Relaxed structures: BaAg2BiAs

In BaAg2BiAs, one Ba atom in 8 was replaced by Rb or Sr. All runs used one cell of 40 atoms, in which the atoms and the lattice relaxed.

BaAg2BiAs (P4/nmm), relaxed in r2SCAN (our DFT code):
{"group": "P4/nmm", "origin": 2, "cell": {"a": 4.743, "c": 11.697}, "sites": [["Ag", "2a", 0.25, 0.75, 0], ["Ag", "2c", 0.25, 0.25, 0.6575], ["As", "2c", 0.25, 0.25, 0.8767], ["Ba", "2c", 0.25, 0.25, 0.2192], ["Bi", "2b", 0.25, 0.75, 0.5]]}

BaAg2BiAs (P4/nmm), relaxed in r2SCAN+rVV10 (our DFT code):
{"group": "P4/nmm", "origin": 2, "cell": {"a": 4.713, "c": 11.612}, "sites": [["Ag", "2a", 0.25, 0.75, 0], ["Ag", "2c", 0.25, 0.25, 0.6572], ["As", "2c", 0.25, 0.25, 0.8767], ["Ba", "2c", 0.25, 0.25, 0.2203], ["Bi", "2b", 0.25, 0.75, 0.5]]}

BaAg2BiAs (P4/nmm), relaxed in HSE06 (our DFT code):
{"group": "P4/nmm", "origin": 2, "cell": {"a": 4.717, "c": 11.855}, "sites": [["Ag", "2a", 0.25, 0.75, 0], ["Ag", "2c", 0.25, 0.25, 0.6585], ["As", "2c", 0.25, 0.25, 0.8753], ["Ba", "2c", 0.25, 0.25, 0.2174], ["Bi", "2b", 0.25, 0.75, 0.5]]}

BaAg2BiAs (P4/nmm), relaxed in HSE03 (our DFT code):
{"group": "P4/nmm", "origin": 2, "cell": {"a": 4.726, "c": 11.849}, "sites": [["Ag", "2a", 0.25, 0.75, 0], ["Ag", "2c", 0.25, 0.25, 0.6584], ["As", "2c", 0.25, 0.25, 0.8756], ["Ba", "2c", 0.25, 0.25, 0.2178], ["Bi", "2b", 0.25, 0.75, 0.5]]}

BaAg2BiAs (P4/nmm), relaxed in rev-vdW-DF2 (CP2K):
{"group": "P4/nmm", "origin": 2, "cell": {"a": 4.781, "c": 11.85}, "sites": [["Ag", "2a", 0.25, 0.75, 0], ["Ag", "2c", 0.25, 0.25, 0.6603], ["As", "2c", 0.25, 0.25, 0.8785], ["Ba", "2c", 0.25, 0.25, 0.2191], ["Bi", "2b", 0.25, 0.75, 0.5]]}

Rb substituting for Ba in BaAg2BiAs (P4/nmm), 1 in 8, relaxed in r2SCAN (our DFT code):
{"group": "I4mm", "cell": {"a": 9.468, "c": 23.504}, "sites": [["Ag", "2a", 0, 0, 0.3272], ["Ag", "2a", 0, 0, 0.8278], ["Ag", "4b", 0, 0.5, 0.3305], ["Ag", "8c", 0.2482, 0.2482, 0.67], ["Ag", "8d", 0, 0.2417, 0.0014], ["Ag", "8d", 0, 0.2465, 0.4998], ["As", "2a", 0, 0, 0.4362], ["As", "2a", 0, 0, 0.9366], ["As", "4b", 0, 0.5, 0.4398], ["As", "8c", 0.2472, 0.2472, 0.5606], ["Ba", "2a", 0, 0, 0.6097], ["Ba", "4b", 0, 0.5, 0.1075], ["Ba", "8c", 0.2497, 0.2497, 0.8911], ["Bi", "8d", 0, 0.2527, 0.7501], ["Bi", "8d", 0, 0.2533, 0.25], ["Rb", "2a", 0, 0, 0.1155]]}

Rb substituting for Ba in BaAg2BiAs (P4/nmm), 1 in 8, relaxed in PBEsol (our DFT code):
{"group": "I4mm", "cell": {"a": 9.349, "c": 23.121}, "sites": [["Ag", "2a", 0, 0, 0.3276], ["Ag", "2a", 0, 0, 0.8286], ["Ag", "4b", 0, 0.5, 0.3302], ["Ag", "8c", 0.2478, 0.2478, 0.6701], ["Ag", "8d", 0, 0.2444, 0.0008], ["Ag", "8d", 0, 0.247, 0.4998], ["As", "2a", 0, 0, 0.4373], ["As", "2a", 0, 0, 0.9381], ["As", "4b", 0, 0.5, 0.4404], ["As", "8c", 0.2477, 0.2477, 0.5599], ["Ba", "2a", 0, 0, 0.6099], ["Ba", "4b", 0, 0.5, 0.1083], ["Ba", "8c", 0.2498, 0.2498, 0.8906], ["Bi", "8d", 0, 0.2516, 0.7503], ["Bi", "8d", 0, 0.2523, 0.2499], ["Rb", "2a", 0, 0, 0.115]]}

Rb substituting for Ba in BaAg2BiAs (P4/nmm), 1 in 8, relaxed in r2SCAN+rVV10 (our DFT code):
{"group": "I4mm", "cell": {"a": 9.405, "c": 23.328}, "sites": [["Ag", "2a", 0, 0, 0.3272], ["Ag", "2a", 0, 0, 0.8278], ["Ag", "4b", 0, 0.5, 0.3303], ["Ag", "8c", 0.2485, 0.2485, 0.6701], ["Ag", "8d", 0, 0.2425, 0.0013], ["Ag", "8d", 0, 0.2467, 0.4998], ["As", "2a", 0, 0, 0.4364], ["As", "2a", 0, 0, 0.9368], ["As", "4b", 0, 0.5, 0.4398], ["As", "8c", 0.2475, 0.2475, 0.5606], ["Ba", "2a", 0, 0, 0.6102], ["Ba", "4b", 0, 0.5, 0.1082], ["Ba", "8c", 0.2497, 0.2497, 0.8906], ["Bi", "8d", 0, 0.2524, 0.7501], ["Bi", "8d", 0, 0.2529, 0.2499], ["Rb", "2a", 0, 0, 0.1155]]}

Rb substituting for Ba in BaAg2BiAs (P4/nmm), 1 in 8, relaxed in HSE06 (our DFT code):
{"group": "I4mm", "cell": {"a": 9.421, "c": 23.798}, "sites": [["Ag", "2a", 0, 0, 0.3281], ["Ag", "2a", 0, 0, 0.8287], ["Ag", "4b", 0, 0.5, 0.3305], ["Ag", "8c", 0.2484, 0.2484, 0.6694], ["Ag", "8d", 0, 0.2429, 0.0015], ["Ag", "8d", 0, 0.2474, 0.4997], ["As", "2a", 0, 0, 0.436], ["As", "2a", 0, 0, 0.9365], ["As", "4b", 0, 0.5, 0.4388], ["As", "8c", 0.2469, 0.2469, 0.561], ["Ba", "2a", 0, 0, 0.6083], ["Ba", "4b", 0, 0.5, 0.1068], ["Ba", "8c", 0.2496, 0.2496, 0.892], ["Bi", "8d", 0, 0.2516, 0.7501], ["Bi", "8d", 0, 0.2523, 0.2501], ["Rb", "2a", 0, 0, 0.1148]]}

Rb substituting for Ba in BaAg2BiAs (P4/nmm), 1 in 8, relaxed in HSE03 (our DFT code):
{"group": "I4mm", "cell": {"a": 9.44, "c": 23.788}, "sites": [["Ag", "2a", 0, 0, 0.328], ["Ag", "2a", 0, 0, 0.8286], ["Ag", "4b", 0, 0.5, 0.3306], ["Ag", "8c", 0.2484, 0.2484, 0.6695], ["Ag", "8d", 0, 0.2429, 0.0014], ["Ag", "8d", 0, 0.2474, 0.4997], ["As", "2a", 0, 0, 0.4361], ["As", "2a", 0, 0, 0.9365], ["As", "4b", 0, 0.5, 0.439], ["As", "8c", 0.2469, 0.2469, 0.5609], ["Ba", "2a", 0, 0, 0.6085], ["Ba", "4b", 0, 0.5, 0.107], ["Ba", "8c", 0.2496, 0.2496, 0.8918], ["Bi", "8d", 0, 0.252, 0.7501], ["Bi", "8d", 0, 0.2528, 0.2501], ["Rb", "2a", 0, 0, 0.115]]}

Rb substituting for Ba in BaAg2BiAs (P4/nmm), 1 in 8, relaxed in rev-vdW-DF2 (CP2K):
{"group": "I4mm", "cell": {"a": 9.545, "c": 23.795}, "sites": [["Ag", "2a", 0, 0, 0.3288], ["Ag", "2a", 0, 0, 0.8299], ["Ag", "4b", 0, 0.5, 0.3316], ["Ag", "8c", 0.2481, 0.2481, 0.6687], ["Ag", "8d", 0, 0.2443, 0.0009], ["Ag", "8d", 0, 0.2465, 0.5], ["As", "2a", 0, 0, 0.4373], ["As", "2a", 0, 0, 0.9382], ["As", "4b", 0, 0.5, 0.4406], ["As", "8c", 0.2478, 0.2478, 0.5597], ["Ba", "2a", 0, 0, 0.6094], ["Ba", "4b", 0, 0.5, 0.1077], ["Ba", "8c", 0.2499, 0.2499, 0.8912], ["Bi", "8d", 0, 0.2515, 0.7503], ["Bi", "8d", 0, 0.2522, 0.2499], ["Rb", "2a", 0, 0, 0.1141]]}

Sr substituting for Ba in BaAg2BiAs (P4/nmm), 1 in 8, relaxed in r2SCAN (our DFT code):
{"group": "I4mm", "cell": {"a": 9.453, "c": 23.454}, "sites": [["Ag", "2a", 0, 0, 0.3301], ["Ag", "2a", 0, 0, 0.8274], ["Ag", "4b", 0, 0.5, 0.329], ["Ag", "8c", 0.2445, 0.2445, 0.1709], ["Ag", "8d", 0, 0.2472, 0.0007], ["Ag", "8d", 0, 0.2514, 0.5001], ["As", "2a", 0, 0, 0.4395], ["As", "2a", 0, 0, 0.9368], ["As", "4b", 0, 0.5, 0.4384], ["As", "8c", 0.2485, 0.2485, 0.0621], ["Ba", "2a", 0, 0, 0.6098], ["Ba", "4b", 0, 0.5, 0.11], ["Ba", "8c", 0.2494, 0.2494, 0.8905], ["Bi", "8d", 0, 0.2496, 0.2507], ["Bi", "8d", 0, 0.2504, 0.7489], ["Sr", "2a", 0, 0, 0.1058]]}

Sr substituting for Ba in BaAg2BiAs (P4/nmm), 1 in 8, relaxed in PBEsol (our DFT code):
{"group": "I4mm", "cell": {"a": 9.343, "c": 23.044}, "sites": [["Ag", "2a", 0, 0, 0.33], ["Ag", "2a", 0, 0, 0.8276], ["Ag", "4b", 0, 0.5, 0.3291], ["Ag", "8c", 0.2457, 0.2457, 0.1708], ["Ag", "8d", 0, 0.2471, 0.0006], ["Ag", "8d", 0, 0.2511, 0.5002], ["As", "2a", 0, 0, 0.4401], ["As", "2a", 0, 0, 0.9377], ["As", "4b", 0, 0.5, 0.4393], ["As", "8c", 0.249, 0.249, 0.0611], ["Ba", "2a", 0, 0, 0.6103], ["Ba", "4b", 0, 0.5, 0.1103], ["Ba", "8c", 0.2495, 0.2495, 0.8901], ["Bi", "8d", 0, 0.2497, 0.2506], ["Bi", "8d", 0, 0.2505, 0.749], ["Sr", "2a", 0, 0, 0.107]]}

Sr substituting for Ba in BaAg2BiAs (P4/nmm), 1 in 8, relaxed in r2SCAN+rVV10 (our DFT code):
{"group": "I4mm", "cell": {"a": 9.394, "c": 23.272}, "sites": [["Ag", "2a", 0, 0, 0.33], ["Ag", "2a", 0, 0, 0.8272], ["Ag", "4b", 0, 0.5, 0.3289], ["Ag", "8c", 0.2447, 0.2447, 0.1711], ["Ag", "8d", 0, 0.2471, 0.0006], ["Ag", "8d", 0, 0.2513, 0.5002], ["As", "2a", 0, 0, 0.4395], ["As", "2a", 0, 0, 0.9368], ["As", "4b", 0, 0.5, 0.4384], ["As", "8c", 0.2486, 0.2486, 0.062], ["Ba", "2a", 0, 0, 0.6104], ["Ba", "4b", 0, 0.5, 0.1104], ["Ba", "8c", 0.2495, 0.2495, 0.89], ["Bi", "8d", 0, 0.2495, 0.2507], ["Bi", "8d", 0, 0.2504, 0.7489], ["Sr", "2a", 0, 0, 0.1066]]}

Sr substituting for Ba in BaAg2BiAs (P4/nmm), 1 in 8, relaxed in HSE06 (our DFT code):
{"group": "I4mm", "cell": {"a": 9.403, "c": 23.767}, "sites": [["Ag", "2a", 0, 0, 0.3305], ["Ag", "2a", 0, 0, 0.8281], ["Ag", "4b", 0, 0.5, 0.3295], ["Ag", "8c", 0.2442, 0.2442, 0.1705], ["Ag", "8d", 0, 0.2485, 0.0004], ["Ag", "8d", 0, 0.2514, 0.5002], ["As", "2a", 0, 0, 0.4388], ["As", "2a", 0, 0, 0.9365], ["As", "4b", 0, 0.5, 0.4376], ["As", "8c", 0.2485, 0.2485, 0.0628], ["Ba", "2a", 0, 0, 0.6091], ["Ba", "4b", 0, 0.5, 0.1092], ["Ba", "8c", 0.2495, 0.2495, 0.8915], ["Bi", "8d", 0, 0.2501, 0.2508], ["Bi", "8d", 0, 0.2507, 0.749], ["Sr", "2a", 0, 0, 0.1037]]}

Sr substituting for Ba in BaAg2BiAs (P4/nmm), 1 in 8, relaxed in HSE03 (our DFT code):
{"group": "I4mm", "cell": {"a": 9.421, "c": 23.753}, "sites": [["Ag", "2a", 0, 0, 0.3305], ["Ag", "2a", 0, 0, 0.8281], ["Ag", "4b", 0, 0.5, 0.3294], ["Ag", "8c", 0.2444, 0.2444, 0.1705], ["Ag", "8d", 0, 0.2483, 0.0005], ["Ag", "8d", 0, 0.2514, 0.5002], ["As", "2a", 0, 0, 0.4389], ["As", "2a", 0, 0, 0.9366], ["As", "4b", 0, 0.5, 0.4378], ["As", "8c", 0.2486, 0.2486, 0.0626], ["Ba", "2a", 0, 0, 0.6093], ["Ba", "4b", 0, 0.5, 0.1094], ["Ba", "8c", 0.2495, 0.2495, 0.8913], ["Bi", "8d", 0, 0.25, 0.2508], ["Bi", "8d", 0, 0.2506, 0.749], ["Sr", "2a", 0, 0, 0.1041]]}

Sr substituting for Ba in BaAg2BiAs (P4/nmm), 1 in 8, relaxed in rev-vdW-DF2 (CP2K):
{"group": "I4mm", "cell": {"a": 9.531, "c": 23.74}, "sites": [["Ag", "2a", 0, 0, 0.3313], ["Ag", "2a", 0, 0, 0.8288], ["Ag", "4b", 0, 0.5, 0.3305], ["Ag", "8c", 0.2442, 0.2442, 0.1695], ["Ag", "8d", 0, 0.2472, 0.0006], ["Ag", "8d", 0, 0.2509, 0.5003], ["As", "2a", 0, 0, 0.4403], ["As", "2a", 0, 0, 0.9378], ["As", "4b", 0, 0.5, 0.4395], ["As", "8c", 0.2486, 0.2486, 0.0611], ["Ba", "2a", 0, 0, 0.61], ["Ba", "4b", 0, 0.5, 0.1098], ["Ba", "8c", 0.2495, 0.2495, 0.8906], ["Bi", "8d", 0, 0.2498, 0.2508], ["Bi", "8d", 0, 0.2504, 0.7488], ["Sr", "2a", 0, 0, 0.1055]]}
